Relaxed structures: SiC

In SiC, one C atom in 27 was replaced by B or P. All runs used one cell of 54 atoms, in which the atoms and the lattice relaxed.

P substituting for C in SiC (F-43m), 1 in 27, spin-polarized, relaxed in PBEsol (VASP):
{"group": "F-43m", "cell": {"a": 13.166}, "sites": [["C", "16e", 0.1666, 0.1666, 0.3334], ["C", "16e", 0.1667, 0.1667, 0.6667], ["C", "24f", 0, 0, 0.3334], ["C", "48h", 0.0005, 0.1685, 0.8315], ["P", "4a", 0, 0, 0], ["Si", "4d", 0.25, 0.25, 0.75], ["Si", "16e", 0.0833, 0.0833, 0.4167], ["Si", "16e", 0.0941, 0.0941, 0.0941], ["Si", "24g", 0.0835, 0.25, 0.25], ["Si", "48h", 0.0833, 0.0833, 0.7492]]}
